Relaxed structures: CdZn2S2Te

One point defect at a time was put into CdZn2S2Te: Zn vacancy (next to 3 S and 1 Te); Te vacancy; Li interstitial. The perfect cell has 24 atoms. Its lattice was held, and the atoms relaxed.

CdZn2S2Te (P3m1), relaxed in r2SCAN+D3(BJ):
{"group": "P3m1", "cell": {"a": 4.08, "c": 10.009}, "sites": [["Cd", "1c", "2/3", "1/3", 0.3321], ["S", "1a", 0, 0, 0.4209], ["S", "1c", "2/3", "1/3", 0.0788], ["Te", "1b", "1/3", "2/3", 0.7525], ["Zn", "1a", 0, 0, 0.6511], ["Zn", "1b", "1/3", "2/3", 0.0145]]}

A neutral Zn vacancy (next to 3 S and 1 Te) in CdZn2S2Te (P3m1), 24-atom cell, relaxed in r2SCAN:
{"group": "P3m1", "cell": {"a": 8.207, "c": 10.06}, "sites": [["Cd", "1c", "2/3", "1/3", 0.3288], ["Cd", "3d", 0.1672, 0.3345, 0.3214], ["S", "1b", "1/3", "2/3", 0.4209], ["S", "1c", "2/3", "1/3", 0.0777], ["S", "3d", 0.171, 0.3419, 0.0751], ["S", "3d", 0.3306, 0.1653, 0.419], ["Te", "1a", 0, 0, 0.7783], ["Te", "3d", 0.5016, 0.0033, 0.7549], ["Zn", "1b", "1/3", "2/3", 0.646], ["Zn", "3d", 0.016, 0.508, 0.0293], ["Zn", "3d", 0.3187, 0.1593, 0.6448]]}

A neutral Zn vacancy (next to 3 S and 1 Te) in CdZn2S2Te (P3m1), 24-atom cell, relaxed in PBEsol:
{"group": "P3m1", "cell": {"a": 8.14, "c": 9.984}, "sites": [["Cd", "1a", 0, 0, 0.3296], ["Cd", "3d", 0.5006, 0.0011, 0.3203], ["S", "1a", 0, 0, 0.0778], ["S", "1c", "2/3", "1/3", 0.4194], ["S", "3d", 0.1684, 0.3367, 0.4186], ["S", "3d", 0.5026, 0.0052, 0.0735], ["Te", "1b", "1/3", "2/3", 0.784], ["Te", "3d", 0.3295, 0.1647, 0.7556], ["Zn", "1c", "2/3", "1/3", 0.6457], ["Zn", "3d", 0.1753, 0.3506, 0.6453], ["Zn", "3d", 0.3491, 0.1746, 0.0295]]}

A neutral Zn vacancy (next to 3 S and 1 Te) in CdZn2S2Te (P3m1), 24-atom cell, relaxed in r2SCAN+D3(BJ):
{"group": "P3m1", "cell": {"a": 8.159, "c": 10.009}, "sites": [["Cd", "1c", "2/3", "1/3", 0.3296], ["Cd", "3d", 0.167, 0.3339, 0.3203], ["S", "1b", "1/3", "2/3", 0.4199], ["S", "1c", "2/3", "1/3", 0.0777], ["S", "3d", 0.1698, 0.3395, 0.0736], ["S", "3d", 0.3301, 0.165, 0.4195], ["Te", "1a", 0, 0, 0.7822], ["Te", "3d", 0.5017, 0.0034, 0.7551], ["Zn", "1b", "1/3", "2/3", 0.6455], ["Zn", "3d", 0.0153, 0.5077, 0.0291], ["Zn", "3d", 0.317, 0.1585, 0.6457]]}

A neutral Te vacancy in CdZn2S2Te (P3m1), 24-atom cell, relaxed in r2SCAN:
{"group": "P3m1", "cell": {"a": 8.207, "c": 10.06}, "sites": [["Cd", "1a", 0, 0, 0.3494], ["Cd", "3d", 0.5014, 0.0028, 0.3289], ["S", "1a", 0, 0, 0.0869], ["S", "1c", "2/3", "1/3", 0.4216], ["S", "3d", 0.0033, 0.5017, 0.0724], ["S", "3d", 0.1709, 0.3418, 0.4236], ["Te", "3d", 0.3227, 0.1614, 0.7423], ["Zn", "1b", "1/3", "2/3", 0.0533], ["Zn", "1c", "2/3", "1/3", 0.6601], ["Zn", "3d", 0.2059, 0.4119, 0.6556], ["Zn", "3d", 0.3225, 0.1613, 0.0026]]}

A neutral Te vacancy in CdZn2S2Te (P3m1), 24-atom cell, relaxed in PBEsol:
{"group": "P3m1", "cell": {"a": 8.14, "c": 9.984}, "sites": [["Cd", "1a", 0, 0, 0.349], ["Cd", "3d", 0.5012, 0.0025, 0.3286], ["S", "1a", 0, 0, 0.0873], ["S", "1c", "2/3", "1/3", 0.4214], ["S", "3d", 0.0022, 0.5011, 0.0723], ["S", "3d", 0.1709, 0.3417, 0.4237], ["Te", "3d", 0.3212, 0.1606, 0.7418], ["Zn", "1b", "1/3", "2/3", 0.0535], ["Zn", "1c", "2/3", "1/3", 0.6598], ["Zn", "3d", 0.2067, 0.4134, 0.656], ["Zn", "3d", 0.3229, 0.1614, 0.0031]]}

A neutral Te vacancy in CdZn2S2Te (P3m1), 24-atom cell, relaxed in r2SCAN+D3(BJ):
{"group": "P3m1", "cell": {"a": 8.159, "c": 10.009}, "sites": [["Cd", "1c", "2/3", "1/3", 0.3511], ["Cd", "3d", 0.1679, 0.3359, 0.3279], ["S", "1b", "1/3", "2/3", 0.4212], ["S", "1c", "2/3", "1/3", 0.088], ["S", "3d", 0.1652, 0.3304, 0.0712], ["S", "3d", 0.3241, 0.162, 0.4246], ["Te", "3d", 0.5057, 0.0114, 0.742], ["Zn", "1a", 0, 0, 0.0512], ["Zn", "1b", "1/3", "2/3", 0.6599], ["Zn", "3d", 0.2512, 0.1256, 0.657], ["Zn", "3d", 0.5054, 0.0109, 0.0027]]}

A neutral Li interstitial in CdZn2S2Te (P3m1), 24-atom cell, relaxed in r2SCAN:
{"group": "P3m1", "cell": {"a": 8.207, "c": 10.06}, "sites": [["Cd", "1b", "1/3", "2/3", 0.3425], ["Cd", "3d", 0.3336, 0.1668, 0.328], ["Li", "1a", 0, 0, 0.9169], ["S", "1a", 0, 0, 0.4161], ["S", "1b", "1/3", "2/3", 0.0869], ["S", "3d", 0.3284, 0.1642, 0.0745], ["S", "3d", 0.5015, 0.003, 0.4201], ["Te", "1c", "2/3", "1/3", 0.7541], ["Te", "3d", 0.1677, 0.3355, 0.7515], ["Zn", "1a", 0, 0, 0.642], ["Zn", "1c", "2/3", "1/3", 0.0173], ["Zn", "3d", 0.1746, 0.3491, 0.0215], ["Zn", "3d", 0.5028, 0.0055, 0.6488]]}

A neutral Li interstitial in CdZn2S2Te (P3m1), 24-atom cell, relaxed in PBEsol:
{"group": "P3m1", "cell": {"a": 8.14, "c": 9.984}, "sites": [["Cd", "1b", "1/3", "2/3", 0.3421], ["Cd", "3d", 0.3332, 0.1666, 0.3279], ["Li", "1a", 0, 0, 0.9164], ["S", "1a", 0, 0, 0.416], ["S", "1b", "1/3", "2/3", 0.0871], ["S", "3d", 0.329, 0.1645, 0.0747], ["S", "3d", 0.5016, 0.0031, 0.4192], ["Te", "1c", "2/3", "1/3", 0.7552], ["Te", "3d", 0.1681, 0.3362, 0.7519], ["Zn", "1a", 0, 0, 0.6427], ["Zn", "1c", "2/3", "1/3", 0.0184], ["Zn", "3d", 0.1742, 0.3483, 0.0218], ["Zn", "3d", 0.503, 0.006, 0.6482]]}

A neutral Li interstitial in CdZn2S2Te (P3m1), 24-atom cell, relaxed in r2SCAN+D3(BJ):
{"group": "P3m1", "cell": {"a": 8.159, "c": 10.009}, "sites": [["Cd", "1b", "1/3", "2/3", 0.3424], ["Cd", "3d", 0.3335, 0.1668, 0.3274], ["Li", "1a", 0, 0, 0.9166], ["S", "1a", 0, 0, 0.416], ["S", "1b", "1/3", "2/3", 0.0869], ["S", "3d", 0.3283, 0.1642, 0.074], ["S", "3d", 0.5016, 0.0033, 0.42], ["Te", "1c", "2/3", "1/3", 0.7552], ["Te", "3d", 0.1679, 0.3357, 0.7518], ["Zn", "1a", 0, 0, 0.6422], ["Zn", "1c", "2/3", "1/3", 0.0184], ["Zn", "3d", 0.1745, 0.3489, 0.0216], ["Zn", "3d", 0.5029, 0.0059, 0.6489]]}
